Monoclinic Ga6Al2NP7 from first principles

The starting structure is that of GaP (F-43m), with 1/4 of the Ga replaced by Al and 1/8 of the P replaced by N in one ordered arrangement.

Quantum ESPRESSO relaxed the cell in PBE, with GBRV 1.5 ultrasoft PBE pseudopotentials, cutoffs of 50 Ry for the orbitals and 400 Ry for the density, and Gaussian smearing of 0.02 eV. That geometry also served for the hybrid HSE06@PBE (GPAW). A copy was also relaxed with the machine-learned potential MACE-MPA-0+D3(BJ).

Computing times, on virtual CPUs of a shared server
Method | k-points | One run
PBE (Quantum ESPRESSO) | 3×7×3 | 3 min on 8 CPUs
rSCAN (VASP) | 3×7×3 | not given
HSE06@PBE (GPAW) | 2×4×2 | not given
MACE-MPA-0+D3(BJ) | n/a | under 1 s on 1 CPU
One run is the wall time to compute the 16-atom cell from scratch, at fixed geometry with those k-points, plus any analysis of its bands, orbitals and charges, which differs between methods.

The formation energy's elemental references include orthorhombic P.

The crystal is monoclinic (Pm). Its primitive cell in extended XYZ format, in Å:
16
Lattice="0 -3.1503 8.7699 3.8175 0 0 0 9.3298 -0.0003" pbc="T T T"
N 1.909 5.405 7.668
Al 0 0.067 6.559
Al 1.909 3.051 1.022
P 1.909 2.311 3.264
P 0 2.443 6.657
P 1.909 5.434 1.09
P 0 5.436 4.547
P 0 8.491 2.057
P 1.909 -0.797 5.477
P 0 -0.937 8.68
Ga 0 6.005 8.53
Ga 1.909 -0.055 3.207
Ga 0 3.096 4.403
Ga 1.909 3.39 7.702
Ga 0 6.156 2.284
Ga 1.909 6.121 5.779

Band gap (eV): PBE gives 0.75, HSE06@PBE gives 1.45
Formation energy (eV/atom): PBE gives −0.413, MACE-MPA-0+D3(BJ) gives −0.417
Volume per atom (Å³): PBE gives 19.52, MACE-MPA-0+D3(BJ) gives 18.95
Bulk modulus (GPa): MACE-MPA-0+D3(BJ) gives 90

In PBE the gap is direct; the valence edge is mainly P p. The tight-binding model GFN1-xTB disagrees on the volume per atom, giving 20.98 Å³.

At 0 K, MACE-MPA-0+D3(BJ) finds no imaginary vibration in a supercell of 64 atoms.